Relaxed structures: LaCu2P2

Films of LaCu2P2 with (100) faces were cut to different thicknesses. Each has the bulk's composition, and bare surfaces. Indices refer to the conventional cell of the ordered crystal (I4/mmm). The in-plane lattice was held at the bulk's, and all atoms relaxed.

LaCu2P2 (I4/mmm), relaxed in PBEsol:
{"group": "I4/mmm", "cell": {"a": 3.88, "c": 10.86}, "sites": [["Cu", "4d", 0, 0.5, 0.25], ["La", "2a", 0, 0, 0], ["P", "4e", 0, 0, 0.3709]]}

LaCu2P2 (I4/mmm), relaxed in r2SCAN+SOC:
{"group": "I4/mmm", "cell": {"a": 3.899, "c": 11.223}, "sites": [["Cu", "4d", 0, 0.5, 0.25], ["La", "2a", 0, 0, 0], ["P", "4e", 0, 0, 0.3672]]}

The (100) surface of LaCu2P2 (I4/mmm), 3.9 Å film, relaxed in r2SCAN:
10
Lattice="11.2255 0 0 0 3.8989 0 0 0 14.9364" pbc="T T F"
La 0 0 5.554
P 2.081 1.949 5.937
P 9.145 1.949 5.937
Cu 2.813 0 6.786
Cu 8.413 0 6.786
Cu 2.8 1.949 8.15
Cu 8.425 1.949 8.15
P 3.532 0 8.999
P 7.693 0 8.999
La 5.613 1.949 9.382

The (100) surface of LaCu2P2 (I4/mmm), 3.9 Å film, relaxed in PBEsol:
10
Lattice="10.859 0 0 0 3.8802 0 0 0 14.9364" pbc="T T F"
La 0 0 5.534
P 2.044 1.94 5.924
P 8.815 1.94 5.924
Cu 2.764 0 6.784
Cu 8.095 0 6.784
Cu 2.666 1.94 8.153
Cu 8.193 1.94 8.153
P 3.385 0 9.012
P 7.474 0 9.012
La 5.429 1.94 9.402

The (100) surface of LaCu2P2 (I4/mmm), 3.9 Å film, relaxed in r2SCAN+SOC:
10
Lattice="11.2256 0 0 0 3.8988 0 0 0 14.9364" pbc="T T F"
La 0 0 5.557
P 2.081 1.949 5.937
P 9.145 1.949 5.937
Cu 2.813 0 6.786
Cu 8.413 0 6.786
Cu 2.8 1.949 8.151
Cu 8.426 1.949 8.151
P 3.532 0 8.999
P 7.694 0 8.999
La 5.613 1.949 9.38

The (100) surface of LaCu2P2 (I4/mmm), 5.8 Å film, relaxed in r2SCAN:
15
Lattice="11.2255 0 0 0 3.8989 0 0 0 16.8728" pbc="T T F"
P 1.912 1.949 6.375
P 9.314 1.949 6.375
La 5.613 1.949 6.524
Cu 2.881 0 6.737
Cu 8.344 0 6.737
La 0 0 8.436
P 4.461 0 8.436
P 6.764 0 8.436
Cu 2.935 1.949 8.436
Cu 8.291 1.949 8.436
Cu 2.881 0 10.136
Cu 8.344 0 10.136
La 5.613 1.949 10.349
P 1.912 1.949 10.498
P 9.314 1.949 10.498

The (100) surface of LaCu2P2 (I4/mmm), 5.8 Å film, relaxed in PBEsol:
15
Lattice="10.859 0 0 0 3.8802 0 0 0 16.8728" pbc="T T F"
P 1.787 1.94 6.385
P 9.072 1.94 6.385
La 5.429 1.94 6.529
Cu 2.778 0 6.705
Cu 8.08 0 6.705
La 0 0 8.436
P 4.295 0 8.436
P 6.564 0 8.436
Cu 2.829 1.94 8.436
Cu 8.03 1.94 8.436
Cu 2.778 0 10.168
Cu 8.08 0 10.168
La 5.429 1.94 10.344
P 1.787 1.94 10.487
P 9.072 1.94 10.487

The (100) surface of LaCu2P2 (I4/mmm), 5.8 Å film, relaxed in r2SCAN+SOC:
15
Lattice="11.2256 0 0 0 3.8988 0 0 0 16.8728" pbc="T T F"
P 1.912 1.949 6.375
P 9.314 1.949 6.375
La 5.613 1.949 6.524
Cu 2.882 0 6.736
Cu 8.344 0 6.736
La 0 0 8.436
P 4.461 0 8.436
P 6.765 0 8.436
Cu 2.935 1.949 8.436
Cu 8.29 1.949 8.436
Cu 2.882 0 10.136
Cu 8.344 0 10.136
La 5.613 1.949 10.349
P 1.912 1.949 10.497
P 9.314 1.949 10.497

The (100) surface of LaCu2P2 (I4/mmm), 7.7 Å film, relaxed in r2SCAN:
20
Lattice="11.2255 0 0 0 3.8989 0 0 0 18.8092" pbc="T T F"
P 2.199 1.949 6.312
P 9.026 1.949 6.312
La 5.613 1.949 6.785
Cu 3.092 0 6.877
Cu 8.134 0 6.877
La 0 0 7.671
Cu 2.893 1.949 8.547
Cu 8.332 1.949 8.547
P 4.462 0 8.763
P 6.764 0 8.763
P 1.151 1.949 10.047
P 10.075 1.949 10.047
Cu 2.719 0 10.262
Cu 8.506 0 10.262
La 5.613 1.949 11.138
Cu 2.521 1.949 11.932
Cu 8.704 1.949 11.932
La 0 0 12.025
P 3.413 0 12.497
P 7.812 0 12.497

The (100) surface of LaCu2P2 (I4/mmm), 7.7 Å film, relaxed in PBEsol:
20
Lattice="10.859 0 0 0 3.8802 0 0 0 18.8092" pbc="T T F"
P 2.083 1.94 6.326
P 8.776 1.94 6.326
Cu 2.998 0 6.842
Cu 7.861 0 6.842
La 5.429 1.94 6.751
La 0 0 7.76
Cu 2.824 1.94 8.544
Cu 8.035 1.94 8.544
P 4.305 0 8.744
P 6.554 0 8.744
P 1.125 1.94 10.065
P 9.734 1.94 10.065
Cu 2.605 0 10.265
Cu 8.254 0 10.265
La 5.429 1.94 11.049
Cu 2.431 1.94 11.968
Cu 8.428 1.94 11.968
La 0 0 12.058
P 3.346 0 12.483
P 7.513 0 12.483

The (100) surface of LaCu2P2 (I4/mmm), 7.7 Å film, relaxed in r2SCAN+SOC:
20
Lattice="11.2256 0 0 0 3.8988 0 0 0 18.8092" pbc="T T F"
P 2.2 1.949 6.312
P 9.026 1.949 6.312
La 5.613 1.949 6.785
Cu 3.092 0 6.877
Cu 8.133 0 6.877
La 0 0 7.671
Cu 2.893 1.949 8.547
Cu 8.332 1.949 8.547
P 4.462 0 8.763
P 6.764 0 8.763
P 1.151 1.949 10.046
P 10.075 1.949 10.046
Cu 2.719 0 10.262
Cu 8.506 0 10.262
La 5.613 1.949 11.139
Cu 2.521 1.949 11.932
Cu 8.705 1.949 11.932
La 0 0 12.024
P 3.413 0 12.497
P 7.812 0 12.497
